Computed properties of PbTe3 (P4/nmm)

The starting structure is a calculated one from the Alexandria database (agm002390227).

Our DFT code relaxed the cell in r2SCAN, with our DFT code's soft PAW datasets, plane waves to 500 eV, Gaussian smearing of 0.1 eV. That geometry also served for the hybrid HSE12 (our DFT code). A copy was also relaxed with PBEsol (our DFT code) and the machine-learned potential PET-OMAD-S.

Computing times, on virtual CPUs of a shared AMD EPYC server
Method | k-points | One run
r2SCAN (our DFT code) | 9×9×3 | 52 s on 1 CPU
r2SCAN (VASP) | 9×9×3 | not given
PBEsol (our DFT code) | 9×9×3 | 38 s on 1 CPU
r2SCAN+rVV10 (VASP) | 9×9×3 | not given
HSE06 (our DFT code) | 9×9×3 | 41 s on 12 CPUs
HSE12 (our DFT code) | 9×9×3 | 45 s on 12 CPUs
PET-OMAD-S | n/a | under 1 s on 1 CPU
One run is the wall time to compute the 8-atom cell from scratch, at fixed geometry with those k-points, plus any analysis of its bands, orbitals and charges, which differs between methods.

HSE12 tends to make a metal's bands too wide and its moments too large, so a GGA is often nearer to measurement. HSE12 is a refit of the screened hybrid HSE06, with more exact exchange. The density of states is a broadened average over interpolated bands, and can be 20% or more from the value at the Fermi level itself.

The crystal is tetragonal, P4/nmm (No. 129, origin choice 1), with a = 4.511 Å, c = 13.176 Å. Its sites are Te 2c (1/2, 0, 0.1252), 2c (0, 1/2, 0.1283), 2c (0, 1/2, 0.3874); Pb 2c (1/2, 0, 0.3742).

Property | Method and value
Formation energy (eV/atom) | r2SCAN gives −0.153, PBEsol gives −0.126, PET-OMAD-S gives −0.138
Volume per atom (Å³) | r2SCAN gives 33.52, PBEsol gives 32.14, PET-OMAD-S gives 32.18
Bulk modulus (GPa) | PBEsol gives 50
Density of states at E_F (states/eV per atom) | r2SCAN gives 0.47, PBEsol gives 0.51, HSE12 gives 0.39
Highest phonon at Γ (cm⁻¹) | PBEsol gives 136, PET-OMAD-S gives 133

It has no band gap in r2SCAN, and the states at the Fermi level are mainly Te p. It has none in HSE06 or HSE12 either.

At 0 K, PBEsol finds no imaginary vibration at the zone centre, though PET-OMAD-S finds almost no stiffness against one strain.